Relaxed structures: ZrNbTa2Si2

In ZrNbTa2Si2 at 6 GPa, every Zr atom was replaced by V or Hf. Each began in the structure of ZrNbTa2Si2, and the atoms and the lattice relaxed at 6 GPa within its symmetry.

VNbTa2Si2 (Amm2), at 6 GPa, relaxed in r2SCAN (VASP):
{"group": "Amm2", "cell": {"a": 4.396, "b": 3.394, "c": 12.149}, "sites": [["Nb", "2b", 0.5, 0, 0.0949], ["Si", "2a", 0, 0, 0.2554], ["Si", "2b", 0.5, 0, 0.7508], ["Ta", "2a", 0, 0, 0.5892], ["Ta", "2b", 0.5, 0, 0.4052], ["V", "2a", 0, 0, 0.9044]]}

HfNbTa2Si2 (Amm2), at 6 GPa, relaxed in r2SCAN (VASP):
{"group": "Amm2", "cell": {"a": 4.536, "b": 3.549, "c": 12.231}, "sites": [["Hf", "2a", 0, 0, 0.9061], ["Nb", "2b", 0.5, 0, 0.097], ["Si", "2a", 0, 0, 0.2464], ["Si", "2b", 0.5, 0, 0.7502], ["Ta", "2a", 0, 0, 0.5969], ["Ta", "2b", 0.5, 0, 0.4034]]}

HfNbTa2Si2 (Amm2), at 6 GPa, relaxed in LDA (VASP):
{"group": "Amm2", "cell": {"a": 4.459, "b": 3.491, "c": 12.215}, "sites": [["Hf", "2a", 0, 0, 0.9069], ["Nb", "2b", 0.5, 0, 0.0953], ["Si", "2a", 0, 0, 0.2466], ["Si", "2b", 0.5, 0, 0.7499], ["Ta", "2a", 0, 0, 0.5957], ["Ta", "2b", 0.5, 0, 0.4056]]}
